Relaxed structures: Pt2Co2SiGe3

In Pt2Co2SiGe3, every Ge atom was replaced by Ti, Pd or Sn. Each began in the structure of Pt2Co2SiGe3, and the atoms and the lattice relaxed within its symmetry.

Pt2Co2SiGe3 (Pm), relaxed in PBEsol (VASP):
{"group": "Pm", "cell": {"a": 5.331, "b": 3.513, "c": 6.013, "beta": 90.54}, "sites": [["Co", "1a", 0.0014, 0, 0.8092], ["Co", "1b", 0.9901, 0.5, 0.1949], ["Ge", "1a", 0.1669, 0, 0.4124], ["Ge", "1b", 0.2835, 0.5, 0.9185], ["Ge", "1b", 0.8353, 0.5, 0.5878], ["Pt", "1a", 0.5054, 0, 0.705], ["Pt", "1b", 0.5039, 0.5, 0.2914], ["Si", "1a", 0.7136, 0, 0.0809]]}

Pt2Co2SiSn3 (Pm), held on the lattice of Pt2Co2SiGe3, relaxed in PBEsol (VASP):
{"group": "Pm", "cell": {"a": 5.331, "b": 3.513, "c": 6.013, "beta": 90.54}, "sites": [["Co", "1a", 0.998, 0, 0.8333], ["Co", "1b", 0.9638, 0.5, 0.1797], ["Pt", "1a", 0.5132, 0, 0.6974], ["Pt", "1b", 0.5097, 0.5, 0.2945], ["Si", "1a", 0.709, 0, 0.0833], ["Sn", "1a", 0.1706, 0, 0.3937], ["Sn", "1b", 0.2924, 0.5, 0.9188], ["Sn", "1b", 0.8433, 0.5, 0.5994]]}
